Relaxed structures: CuTePSe

In CuTePSe, every Cu atom was replaced by Li, Ag or Au. Each began in the structure of CuTePSe, and the atoms and the lattice relaxed within its symmetry.

CuTePSe (R3m), unstable to distortion according to a learned potential, relaxed in r2SCAN (VASP):
{"group": "R3m", "cell": {"a": 4.343, "c": 17.799}, "sites": [["Cu", "3a", 0, 0, 0.9993], ["P", "3a", 0, 0, 0.5064], ["Se", "3a", 0, 0, 0.8636], ["Te", "3a", 0, 0, 0.3675]]}

CuTePSe (R3m), unstable to distortion according to a learned potential, relaxed in PBEsol (ABINIT):
{"group": "R3m", "cell": {"a": 4.309, "c": 17.626}, "sites": [["Cu", "3a", 0, 0, 0.0008], ["P", "3a", 0, 0, 0.4925], ["Se", "3a", 0, 0, 0.1364], ["Te", "3a", 0, 0, 0.6334]]}

CuTePSe (R3m), unstable to distortion according to a learned potential, relaxed in SCAN+rVV10 (VASP):
{"group": "R3m", "cell": {"a": 4.312, "c": 17.606}, "sites": [["Cu", "3a", 0, 0, 0.0004], ["P", "3a", 0, 0, 0.4929], ["Se", "3a", 0, 0, 0.1365], ["Te", "3a", 0, 0, 0.6333]]}

LiTePSe (R3m), unstable to distortion according to a learned potential, relaxed in PBEsol (ABINIT):
{"group": "R3m", "cell": {"a": 4.407, "c": 18.316}, "sites": [["Li", "3a", 0, 0, 0], ["P", "3a", 0, 0, 0.5044], ["Se", "3a", 0, 0, 0.8611], ["Te", "3a", 0, 0, 0.3713]]}

LiTePSe (R3m), unstable to distortion according to a learned potential, relaxed in SCAN+rVV10 (VASP):
{"group": "R3m", "cell": {"a": 4.434, "c": 18.345}, "sites": [["Li", "3a", 0, 0, 0.0004], ["P", "3a", 0, 0, 0.4956], ["Se", "3a", 0, 0, 0.139], ["Te", "3a", 0, 0, 0.628]]}

AgTePSe (R3m), unstable to distortion according to a learned potential, relaxed in PBEsol (ABINIT):
{"group": "R3m", "cell": {"a": 4.448, "c": 18.759}, "sites": [["Ag", "3a", 0, 0, 0.0023], ["P", "3a", 0, 0, 0.4948], ["Se", "3a", 0, 0, 0.1406], ["Te", "3a", 0, 0, 0.6254]]}

AgTePSe (R3m), unstable to distortion according to a learned potential, relaxed in SCAN+rVV10 (VASP):
{"group": "R3m", "cell": {"a": 4.464, "c": 18.61}, "sites": [["Ag", "3a", 0, 0, 0.0003], ["P", "3a", 0, 0, 0.5046], ["Se", "3a", 0, 0, 0.8587], ["Te", "3a", 0, 0, 0.3734]]}

AuTePSe (R3m), unstable to distortion according to a learned potential, relaxed in PBEsol (ABINIT):
{"group": "R3m", "cell": {"a": 4.442, "c": 18.532}, "sites": [["Au", "3a", 0, 0, 0.0015], ["P", "3a", 0, 0, 0.4938], ["Se", "3a", 0, 0, 0.1405], ["Te", "3a", 0, 0, 0.6273]]}

AuTePSe (R3m), unstable to distortion according to a learned potential, relaxed in SCAN+rVV10 (VASP):
{"group": "R3m", "cell": {"a": 4.424, "c": 18.215}, "sites": [["Au", "3a", 0, 0, 0.0041], ["P", "3a", 0, 0, 0.5051], ["Se", "3a", 0, 0, 0.8583], ["Te", "3a", 0, 0, 0.3694]]}
